Computed properties of TiMoPd (P4/nmm)

This crystal was derived from VMoPd (P4/nmm) by replacing V by Ti.

Our DFT code relaxed the cell in r2SCAN, with our DFT code's soft PAW datasets, plane waves to 500 eV, Gaussian smearing of 0.1 eV. A copy was also relaxed with the hybrid HSE06 (our DFT code) and PBEsol (our DFT code).

Computing times, on virtual CPUs of a shared AMD EPYC server
Method | k-points | One run
r2SCAN (our DFT code) | 11×11×4 | 41 s on 1 CPU
PBEsol (our DFT code) | 11×11×4 | 26 s on 1 CPU
SCAN (VASP) | 11×11×4 | not given
rMS-RPBEl (VASP) | 11×11×4 | not given
HSE06 (our DFT code) | 9×9×3 | 54 s on 2 CPUs
RPA@r2SCAN (VASP) | n/a | not given
One run is the wall time to compute the 6-atom cell from scratch, at fixed geometry with those k-points, plus any analysis of its bands, orbitals and charges, which differs between methods. The RPA's time for a cell covers about twenty starts of its program, on the primitive cell and several k-meshes, which count as one run.

HSE06 tends to make a metal's bands too wide and its moments too large, so a GGA is often nearer to measurement. The density of states is a broadened average over interpolated bands, and can be 20% or more from the value at the Fermi level itself.

Property | Method and value
Formation energy (eV/atom) | r2SCAN gives −0.435, HSE06 gives −0.495, PBEsol gives −0.429
Volume per atom (Å³) | r2SCAN gives 15.46, HSE06 gives 15.36, PBEsol gives 15.11
Bulk modulus (GPa) | HSE06 gives 190, PBEsol gives 200
Density of states at E_F (states/eV per atom) | r2SCAN gives 0.63, HSE06 gives 0.46, PBEsol gives 0.65
Shear modulus (GPa) | HSE06 gives 82, PBEsol gives 84
Debye temperature from elasticity (K) | HSE06 gives 404, PBEsol gives 407

It has no band gap in r2SCAN, and the states at the Fermi level are mainly Ti d and Mo d. It has none in HSE06 either.

At 0 K, r2SCAN finds no imaginary vibration at the zone centre. The RPA's numerical error is about 5 meV per atom in a crystal with a clear gap and 15 in one without, or at times three times that, so it doesn't resolve smaller differences. In RPA@r2SCAN (VASP), at the r2SCAN geometry, this crystal's formation energy from the elements is −0.406 eV/atom.

The crystal is tetragonal (P4/nmm). Its primitive cell in JSON:
{"lattice_angstrom": [[3.1611, 0.0, 0.0], [0.0, 3.1611, 0.0], [0.0, 0.0, 9.2854]], "species": ["Ti", "Ti", "Mo", "Mo", "Pd", "Pd"], "fractional": [[0.5, 0.0, 0.2418], [0.0, 0.5, 0.7582], [0.5, 0.0, 0.5787], [0.0, 0.5, 0.4213], [0.5, 0.0, 0.9046], [0.0, 0.5, 0.0954]]}